Computed properties of Na3Hg2In3Te8 (P-4)

This crystal was modelled from Ag3Hg2In3Te8 (P-4) by replacing Ag by Na.

We optimised the atoms and lattice with plane-wave r2SCAN in our DFT code, keeping the symmetry. For comparison we relaxed it with the hybrid HSE06 (our DFT code) and PBEsol (our DFT code).

Computing times, on virtual CPUs of a shared AMD EPYC server
Method | k-points | One run
r2SCAN (our DFT code) | 4×4×2 | 71 s on 2 CPUs
PBEsol (our DFT code) | 4×4×2 | 71 s on 1 CPU
SCAN+rVV10 (VASP) | 4×4×2 | not given
r2SCAN+rVV10+SOC (our DFT code) | 4×4×2 | 84 s on 6 CPUs
PBE0 (VASP) | 2×2×1 | not given
HSE06 (our DFT code) | 3×3×2 | 80 s on 4 CPUs
One run is the wall time to compute the 16-atom cell from scratch, at fixed geometry with those k-points, plus any analysis of its bands, orbitals and charges, which differs between methods. Semilocal runs correct the energies, forces and stresses of HSE06 (our DFT code) for a coarse k-mesh, and a single run's time leaves them out.

Spin-orbit coupling is left out of the properties listed below, though the crystal holds Hg and Te. The HSE06 k-mesh is coarse, which can put its gap about 0.1 eV off.

data_Na3Hg2In3Te8
_symmetry_space_group_name_H-M 'P-4'
_symmetry_Int_Tables_number 81
_cell_length_a 6.937
_cell_length_b 6.937
_cell_length_c 12.51
_cell_angle_alpha 90
_cell_angle_beta 90
_cell_angle_gamma 90
loop_
_atom_site_label
_atom_site_fract_x
_atom_site_fract_y
_atom_site_fract_z
Na1 0 0 0
Na2 0 0.5 0.2511
In1 0.5 0.5 0
In2 0.5 0 0.2528
Te1 0.2778 0.2473 0.1251
Te2 0.2342 0.2617 0.6207
Hg1 0 0 0.5
Hg2 0.5 0.5 0.5

Band gap (eV): r2SCAN gives 0.88, HSE06 gives 1.26, PBEsol gives 0.54
Formation energy (eV/atom): r2SCAN gives −0.594, HSE06 gives −0.596, PBEsol gives −0.409
Volume per atom (Å³): r2SCAN gives 37.62, HSE06 gives 37.62, PBEsol gives 36.86
Harmonic-mean electron mass (m_e): r2SCAN gives 0.142, HSE06 gives 0.146, PBEsol gives 0.102

In r2SCAN the gap is direct; the valence edge is mainly Te p. PBE0 typically makes a semiconductor's gap 0.5 eV too wide. The hybrid PBE0 in the program VASP disagrees on the band gap, giving 1.85 eV.

At 0 K, r2SCAN finds no imaginary vibration at the zone centre, though PBEsol finds a vibration that is very soft or unstable.